Relaxed structures: RuWO5

One point defect at a time was put into RuWO5: O vacancy (next to 2 Ru); O vacancy (next to 2 Ru and 1 W); F interstitial. The perfect cell has 28 atoms. Its lattice was held, and the atoms relaxed.

A neutral O vacancy (next to 2 Ru) in RuWO5 (Pmma), 28-atom cell, relaxed in r2SCAN:
{"group": "C2/m", "cell": {"a": 12.419, "b": 7.463, "c": 9.263, "beta": 132.09}, "sites": [["O", "2d", 0, 0.5, 0.5], ["O", "4i", 0.0885, 0.5, 0.2556], ["O", "4i", 0.1109, 0, 0.2484], ["O", "4i", 0.24, 0.5, 0.9792], ["O", "8j", 0.0505, 0.2254, 0.7467], ["O", "8j", 0.1118, 0.259, 0.0479], ["O", "8j", 0.1894, 0.2351, 0.5592], ["Ru", "4e", 0.25, 0.25, 0], ["Ru", "4h", 0, 0.2608, 0.5], ["W", "8j", 0.1042, 0.2506, 0.2477]]}

A neutral O vacancy (next to 2 Ru) in RuWO5 (Pmma), 28-atom cell, relaxed in PBEsol:
{"group": "C2/m", "cell": {"a": 12.412, "b": 7.456, "c": 9.218, "beta": 132.32}, "sites": [["O", "2d", 0, 0.5, 0.5], ["O", "4i", 0.0896, 0.5, 0.256], ["O", "4i", 0.111, 0, 0.2491], ["O", "4i", 0.2399, 0.5, 0.9799], ["O", "8j", 0.0523, 0.2257, 0.747], ["O", "8j", 0.1106, 0.2578, 0.0451], ["O", "8j", 0.1863, 0.2358, 0.5531], ["Ru", "4e", 0.25, 0.25, 0], ["Ru", "4h", 0, 0.261, 0.5], ["W", "8j", 0.1026, 0.2502, 0.2486]]}

A neutral O vacancy (next to 2 Ru and 1 W) in RuWO5 (Pmma), 28-atom cell, relaxed in r2SCAN:
{"group": "Fmm2", "cell": {"a": 7.463, "b": 13.747, "c": 12.419}, "sites": [["O", "4a", 0, 0, 0.8308], ["O", "8b", 0.25, 0.25, 0.0235], ["O", "8c", 0, 0.099, 0.5875], ["O", "8c", 0, 0.1, 0.0798], ["O", "8c", 0, 0.1327, 0.4075], ["O", "8c", 0, 0.1784, 0.9006], ["O", "8c", 0, 0.2477, 0.1763], ["O", "8d", 0.2488, 0, 0.4688], ["O", "16e", 0.2485, 0.1171, 0.2488], ["Ru", "8c", 0, 0.1105, 0.2488], ["Ru", "8c", 0, 0.1277, 0.7505], ["W", "4a", 0, 0, 0.4739], ["W", "4a", 0, 0, 0.9845], ["W", "8c", 0, 0.2399, 0.5174]]}

A neutral O vacancy (next to 2 Ru and 1 W) in RuWO5 (Pmma), 28-atom cell, relaxed in PBEsol:
{"group": "Fmm2", "cell": {"a": 7.456, "b": 13.631, "c": 12.412}, "sites": [["O", "4a", 0, 0, 0.821], ["O", "8b", 0.25, 0.25, 0.0211], ["O", "8c", 0, 0.0982, 0.0843], ["O", "8c", 0, 0.1026, 0.5863], ["O", "8c", 0, 0.1362, 0.4077], ["O", "8c", 0, 0.1559, 0.9078], ["O", "8c", 0, 0.2458, 0.1779], ["O", "8d", 0.2487, 0, 0.4663], ["O", "16e", 0.2489, 0.1166, 0.2485], ["Ru", "8c", 0, 0.1091, 0.2497], ["Ru", "8c", 0, 0.126, 0.7482], ["W", "4a", 0, 0, 0.4719], ["W", "4a", 0, 0, 0.9755], ["W", "8c", 0, 0.2479, 0.5223]]}

A neutral F interstitial in RuWO5 (Pmma), 28-atom cell, relaxed in r2SCAN:
29
Lattice="-3.7314 0 6.2095 3.7314 0 6.2095 3.7314 6.8736 0" pbc="T T T"
O -0.001 0.05 0.902
O 0.006 2.103 2.041
O 3.544 4.937 2.066
W -0.07 0.099 2.896
W 0.151 3.437 3.443
O 1.954 3.437 3.413
O 0.046 1.462 4.231
O 3.715 5.766 4.288
O 3.659 3.437 5.191
O 0.129 3.437 5.41
O 1.867 1.632 6.215
Ru -0.001 1.679 6.244
Ru 3.719 1.745 6.172
O -1.869 1.755 6.192
Ru 3.719 5.129 6.172
O 5.594 5.119 6.192
Ru -0.001 5.194 6.244
O 1.867 5.242 6.215
O 3.73 6.824 7.111
F 1.477 3.437 7.81
O -0.187 1.936 8.276
O 3.737 4.771 8.25
O 1.833 0.088 8.983
O 1.833 6.786 8.983
W 3.661 6.774 9.106
W 0.23 3.437 9.296
O 1.913 3.437 10.027
O 3.778 5.412 10.441
O -0.016 1.107 10.497

A neutral F interstitial in RuWO5 (Pmma), 28-atom cell, relaxed in PBEsol:
29
Lattice="-3.728 0 6.2062 3.728 0 6.2062 3.728 6.8157 0" pbc="T T T"
O -0.003 0.045 0.891
O 0.005 2.066 2.037
O 3.528 4.91 2.039
W -0.057 0.058 2.865
W 0.141 3.408 3.439
O 1.956 3.408 3.416
O 0.047 1.414 4.233
O 3.719 5.561 4.239
O 3.652 3.408 5.238
O 0.135 3.408 5.402
O 1.864 1.623 6.219
O -1.867 1.74 6.183
Ru -0.003 1.668 6.235
Ru 3.715 1.736 6.171
Ru -0.003 5.147 6.235
Ru 3.715 5.079 6.171
O 5.589 5.075 6.183
O 1.864 5.192 6.219
O 3.725 6.77 7.097
F 1.464 3.408 7.857
O -0.2 1.906 8.245
O 3.733 4.75 8.243
O 1.83 0.086 8.993
O 1.83 6.73 8.993
W 3.671 6.757 9.071
W 0.226 3.408 9.349
O 1.921 3.408 10.065
O -0.009 1.255 10.446
O 3.775 5.401 10.439
